Relaxed structures: MnAl3

The outermost plane of Al on both faces of a (100) film of MnAl3 was replaced by Zn, Ga or In. The film has 24 atoms in its cell. They relaxed, at the in-plane lattice that an earlier step gave it.

A (100) film of MnAl3, about 9 Å thick, spin-polarized, relaxed in PBEsol:
24
Lattice="6.1978 0 0 0 6.6121 0 0 0 21.2398" pbc="T T F"
Mn 2.319 3.306 6.719
Al 4.023 1.323 6.899
Al 4.023 5.289 6.899
Al 6.064 3.306 7.272
Al 0.229 0 7.395
Mn 3.855 3.306 8.36
Al 1.918 1.757 8.656
Al 1.918 4.855 8.656
Al 5.19 1.672 9.541
Al 5.19 4.94 9.541
Mn 0.807 0 9.858
Al 3.099 0 10.62
Al 3.099 3.306 10.62
Mn 5.391 0 11.382
Al 1.008 1.672 11.699
Al 1.008 4.94 11.699
Al 4.279 1.757 12.584
Al 4.279 4.855 12.584
Mn 2.343 3.306 12.88
Al 5.968 0 13.844
Al 0.134 3.306 13.967
Al 2.175 1.323 14.341
Al 2.175 5.289 14.341
Mn 3.879 3.306 14.521

A (100) film of MnAl3, about 9 Å thick, spin-polarized, relaxed in r2SCAN (doubtful):
24
Lattice="6.1978 0 0 0 6.6121 0 0 0 21.2398" pbc="T T F"
Mn 2.205 3.306 6.377
Al 4.046 1.285 6.944
Al 4.046 5.328 6.944
Al 6.024 3.306 7.29
Al 0.244 0 7.436
Mn 3.843 3.306 8.29
Al 1.902 1.821 8.665
Al 1.902 4.791 8.665
Al 5.188 1.636 9.537
Al 5.188 4.976 9.537
Mn 0.85 0 9.815
Al 3.099 0 10.62
Al 3.099 3.306 10.62
Mn 5.348 0 11.424
Al 1.01 1.636 11.702
Al 1.01 4.976 11.702
Al 4.295 1.821 12.575
Al 4.295 4.791 12.575
Mn 2.355 3.306 12.95
Al 5.954 0 13.803
Al 0.173 3.306 13.95
Al 2.151 1.285 14.295
Al 2.151 5.328 14.295
Mn 3.993 3.306 14.863

A (100) film of MnAl3, about 9 Å thick, with Zn for the outermost Al, spin-polarized, relaxed in PBEsol:
24
Lattice="6.1978 0 0 0 6.6121 0 0 0 20.8074" pbc="T T F"
Mn 2.296 3.306 6.459
Zn 4.092 1.257 6.789
Zn 4.092 5.355 6.789
Al 6.022 3.306 7.025
Al 0.193 0 7.204
Mn 3.852 3.306 8.14
Al 1.949 1.726 8.416
Al 1.949 4.886 8.416
Al 5.207 1.711 9.345
Al 5.207 4.901 9.345
Mn 0.796 0 9.659
Al 3.099 0 10.404
Al 3.099 3.306 10.404
Mn 5.402 0 11.148
Al 0.991 1.711 11.463
Al 0.991 4.901 11.463
Al 4.249 1.726 12.391
Al 4.249 4.886 12.391
Mn 2.346 3.306 12.668
Al 6.005 0 13.604
Al 0.176 3.306 13.782
Zn 2.105 1.257 14.019
Zn 2.105 5.355 14.019
Mn 3.902 3.306 14.348

A (100) film of MnAl3, about 9 Å thick, with Ga for the outermost Al, spin-polarized, relaxed in PBEsol:
24
Lattice="6.1978 0 0 0 6.6121 0 0 0 20.8074" pbc="T T F"
Mn 2.353 3.306 6.488
Ga 3.977 1.287 6.69
Ga 3.977 5.325 6.69
Al 6.066 3.306 7.039
Al 0.164 0 7.214
Mn 3.857 3.306 8.147
Al 1.908 1.763 8.442
Al 1.908 4.849 8.442
Al 5.193 1.685 9.337
Al 5.193 4.927 9.337
Mn 0.802 0 9.638
Al 3.099 0 10.404
Al 3.099 3.306 10.404
Mn 5.396 0 11.17
Al 1.004 1.685 11.47
Al 1.004 4.927 11.47
Al 4.29 1.763 12.366
Al 4.29 4.849 12.366
Mn 2.341 3.306 12.66
Al 6.034 0 13.594
Al 0.131 3.306 13.769
Ga 2.221 1.287 14.117
Ga 2.221 5.325 14.117
Mn 3.845 3.306 14.32

A (100) film of MnAl3, about 9 Å thick, with Ga for the outermost Al, spin-polarized, relaxed in r2SCAN (doubtful):
24
Lattice="6.1978 0 0 0 6.6121 0 0 0 20.8074" pbc="T T F"
Mn 2.22 3.306 6.154
Ga 3.997 1.248 6.757
Ga 3.997 5.364 6.757
Al 6.022 3.306 7.039
Al 0.185 0 7.249
Mn 3.842 3.306 8.073
Al 1.876 1.831 8.449
Al 1.876 4.781 8.449
Al 5.197 1.655 9.337
Al 5.197 4.957 9.337
Mn 0.842 0 9.599
Al 3.099 0 10.404
Al 3.099 3.306 10.404
Mn 5.356 0 11.208
Al 1.001 1.655 11.471
Al 1.001 4.957 11.471
Al 4.322 1.831 12.358
Al 4.322 4.781 12.358
Mn 2.356 3.306 12.734
Al 6.013 0 13.559
Al 0.176 3.306 13.768
Ga 2.201 1.248 14.051
Ga 2.201 5.364 14.051
Mn 3.978 3.306 14.653

A (100) film of MnAl3, about 9 Å thick, with In for the outermost Al, spin-polarized, relaxed in PBEsol:
24
Lattice="6.1978 0 0 0 6.6121 0 0 0 20.8074" pbc="T T F"
In 4.1 1.404 6.225
In 4.1 5.208 6.225
Mn 2.279 3.306 6.492
Al 0.249 0 7.214
Al 6.116 3.306 7.19
Mn 3.846 3.306 8.154
Al 1.988 1.718 8.432
Al 1.988 4.894 8.432
Al 5.172 1.657 9.32
Al 5.172 4.956 9.32
Mn 0.813 0 9.642
Al 3.099 0 10.404
Al 3.099 3.306 10.404
Mn 5.385 0 11.165
Al 1.026 1.657 11.487
Al 1.026 4.956 11.487
Al 4.21 1.718 12.376
Al 4.21 4.894 12.376
Mn 2.352 3.306 12.653
Al 5.949 0 13.593
Al 0.082 3.306 13.618
Mn 3.919 3.306 14.315
In 2.098 1.404 14.582
In 2.098 5.208 14.582
